Relaxed structures: SrAuP

Films of SrAuP with (100) faces were cut to different thicknesses. Each has the bulk's composition, and bare surfaces. Indices refer to the conventional cell of the ordered crystal (Immm). The in-plane lattice was held at the bulk's, and all atoms relaxed.

SrAuP (Immm), relaxed in PBEsol:
{"group": "Immm", "cell": {"a": 4.292, "b": 7.437, "c": 8.457}, "sites": [["Au", "4g", 0, 0.3156, 0], ["P", "4h", 0, 0.3463, 0.5], ["Sr", "4i", 0, 0, 0.2598]]}

The (100) surface of SrAuP (Immm), 4.3 Å film, relaxed in r2SCAN:
12
Lattice="7.5271 0 0 0 8.5247 0 0 0 15.1459" pbc="T T F"
Au 1.308 4.262 6.307
Au 6.219 4.262 6.307
Sr 3.764 1.988 6.74
Sr 3.764 6.537 6.74
P 1.139 0 6.811
P 6.389 0 6.811
P 2.625 4.262 8.335
P 4.902 4.262 8.335
Sr 0 2.275 8.406
Sr 0 6.25 8.406
Au 2.456 0 8.839
Au 5.072 0 8.839

The (100) surface of SrAuP (Immm), 4.3 Å film, relaxed in PBEsol:
12
Lattice="7.437 0 0 0 8.4566 0 0 0 15.1459" pbc="T T F"
Au 1.301 4.228 6.323
Au 6.136 4.228 6.323
Sr 3.718 1.973 6.749
Sr 3.718 6.484 6.749
P 1.132 0 6.8
P 6.305 0 6.8
P 2.587 4.228 8.346
P 4.85 4.228 8.346
Sr 0 2.256 8.397
Sr 0 6.201 8.397
Au 2.417 0 8.823
Au 5.02 0 8.823

The (100) surface of SrAuP (Immm), 6.4 Å film, relaxed in r2SCAN:
18
Lattice="7.5271 0 0 0 8.5247 0 0 0 17.2918" pbc="T T F"
Au 1.355 4.262 6.36
Au 6.172 4.262 6.36
P 1.081 0 6.615
P 6.447 0 6.615
Sr 3.764 2.13 6.579
Sr 3.764 6.395 6.579
Au 2.429 0 8.646
Au 5.098 0 8.646
Sr 0 2.243 8.646
P 2.63 4.262 8.646
P 4.897 4.262 8.646
Sr 0 6.282 8.646
P 1.081 0 10.677
P 6.447 0 10.677
Sr 3.764 2.13 10.713
Sr 3.764 6.395 10.713
Au 1.355 4.262 10.932
Au 6.172 4.262 10.932

The (100) surface of SrAuP (Immm), 6.4 Å film, relaxed in PBEsol:
18
Lattice="7.437 0 0 0 8.4566 0 0 0 17.2918" pbc="T T F"
Au 1.344 4.228 6.425
Au 6.093 4.228 6.425
P 1.078 0 6.619
P 6.359 0 6.619
Sr 3.718 2.11 6.602
Sr 3.718 6.346 6.602
Au 2.393 0 8.646
Au 5.044 0 8.646
Sr 0 2.219 8.646
P 2.584 4.228 8.646
P 4.853 4.228 8.646
Sr 0 6.238 8.646
P 1.078 0 10.672
P 6.359 0 10.672
Sr 3.718 2.11 10.689
Sr 3.718 6.346 10.689
Au 1.344 4.228 10.867
Au 6.093 4.228 10.867

The (100) surface of SrAuP (Immm), 8.6 Å film, relaxed in r2SCAN:
24
Lattice="7.5271 0 0 0 8.5247 0 0 0 19.4376" pbc="T T F"
Au 1.312 4.262 6.452
Au 6.215 4.262 6.452
P 1.157 0 6.62
P 6.37 0 6.62
Sr 3.764 1.995 6.631
Sr 3.764 6.529 6.631
Sr 0 2.17 8.543
P 2.632 4.262 8.513
P 4.895 4.262 8.513
Sr 0 6.354 8.543
Au 2.396 0 8.737
Au 5.131 0 8.737
Au 1.368 4.262 10.7
Au 6.159 4.262 10.7
P 1.131 0 10.925
P 6.396 0 10.925
Sr 3.764 2.092 10.895
Sr 3.764 6.433 10.895
Sr 0 2.267 12.806
P 2.607 4.262 12.818
P 4.92 4.262 12.818
Sr 0 6.258 12.806
Au 2.451 0 12.986
Au 5.076 0 12.986

The (100) surface of SrAuP (Immm), 8.6 Å film, relaxed in PBEsol:
24
Lattice="7.437 0 0 0 8.4566 0 0 0 19.4376" pbc="T T F"
Au 1.305 4.228 6.481
Au 6.132 4.228 6.481
P 1.149 0 6.637
P 6.288 0 6.637
Sr 3.718 1.985 6.665
Sr 3.718 6.472 6.665
P 2.59 4.228 8.537
P 4.847 4.228 8.537
Sr 0 2.161 8.552
Sr 0 6.295 8.552
Au 2.358 0 8.747
Au 5.079 0 8.747
Au 1.361 4.228 10.691
Au 6.076 4.228 10.691
P 1.129 0 10.901
P 6.308 0 10.901
Sr 3.718 2.067 10.886
Sr 3.718 6.39 10.886
Sr 0 2.243 12.773
P 2.57 4.228 12.8
P 4.867 4.228 12.8
Sr 0 6.213 12.773
Au 2.413 0 12.957
Au 5.024 0 12.957
